Relaxed structures: NiRhF6

Biaxial strain was applied to NiRhF6 in the (0001) plane. Positive strain is tensile. The atoms and the rest of the lattice relaxed, so that the only stress is the imposed one.

NiRhF6 (R-3), -2.4% biaxial strain in the (0001) plane, spin-polarized, relaxed in r2SCAN:
{"group": "R-3", "cell": {"a": 4.798, "c": 13.731}, "sites": [["F", "18f", 0.0062, 0.3488, 0.2501], ["Ni", "3a", 0, 0, 0], ["Rh", "3b", 0, 0, 0.5]]}

NiRhF6 (R-3), -2.4% biaxial strain in the (0001) plane, spin-polarized, relaxed in PBEsol:
{"group": "R-3", "cell": {"a": 4.805, "c": 13.634}, "sites": [["F", "18f", 0.003, 0.6534, 0.2505], ["Ni", "3a", 0, 0, 0], ["Rh", "3b", 0, 0, 0.5]]}

NiRhF6 (R-3), -1.2% biaxial strain in the (0001) plane, spin-polarized, relaxed in r2SCAN:
{"group": "R-3", "cell": {"a": 4.856, "c": 13.6}, "sites": [["F", "18f", 0.0065, 0.3531, 0.2502], ["Ni", "3a", 0, 0, 0], ["Rh", "3b", 0, 0, 0.5]]}

NiRhF6 (R-3), -1.2% biaxial strain in the (0001) plane, spin-polarized, relaxed in PBEsol:
{"group": "R-3", "cell": {"a": 4.864, "c": 13.51}, "sites": [["F", "18f", 0.0032, 0.649, 0.2505], ["Ni", "3a", 0, 0, 0], ["Rh", "3b", 0, 0, 0.5]]}

NiRhF6 (R-3), +1.2% biaxial strain in the (0001) plane, spin-polarized, relaxed in r2SCAN:
{"group": "R-3", "cell": {"a": 4.974, "c": 13.354}, "sites": [["F", "18f", 0.0069, 0.6442, 0.2504], ["Ni", "3a", 0, 0, 0], ["Rh", "3b", 0, 0, 0.5]]}

NiRhF6 (R-3), +1.2% biaxial strain in the (0001) plane, spin-polarized, relaxed in PBEsol:
{"group": "R-3", "cell": {"a": 4.982, "c": 13.269}, "sites": [["F", "18f", 0.0037, 0.6396, 0.2507], ["Ni", "3a", 0, 0, 0], ["Rh", "3b", 0, 0, 0.5]]}

NiRhF6 (R-3), +2.4% biaxial strain in the (0001) plane, spin-polarized, relaxed in r2SCAN:
{"group": "R-3", "cell": {"a": 5.033, "c": 13.237}, "sites": [["F", "18f", 0.0071, 0.3677, 0.2504], ["Ni", "3a", 0, 0, 0], ["Rh", "3b", 0, 0, 0.5]]}

NiRhF6 (R-3), +2.4% biaxial strain in the (0001) plane, spin-polarized, relaxed in PBEsol:
{"group": "R-3", "cell": {"a": 5.041, "c": 13.152}, "sites": [["F", "18f", 0.0039, 0.6347, 0.2507], ["Ni", "3a", 0, 0, 0], ["Rh", "3b", 0, 0, 0.5]]}

NiRhF6 (R-3), +2.4% biaxial strain in the (0001) plane, other dimensions held, spin-polarized, relaxed in r2SCAN:
{"group": "R-3", "cell": {"a": 5.033, "c": 13.474}, "sites": [["F", "18f", 0.0071, 0.3717, 0.2502], ["Ni", "3a", 0, 0, 0], ["Rh", "3b", 0, 0, 0.5]]}

NiRhF6 (R-3), +2.4% biaxial strain in the (0001) plane, other dimensions held, spin-polarized, relaxed in PBEsol:
{"group": "R-3", "cell": {"a": 5.041, "c": 13.388}, "sites": [["F", "18f", 0.0039, 0.6306, 0.2505], ["Ni", "3a", 0, 0, 0], ["Rh", "3b", 0, 0, 0.5]]}
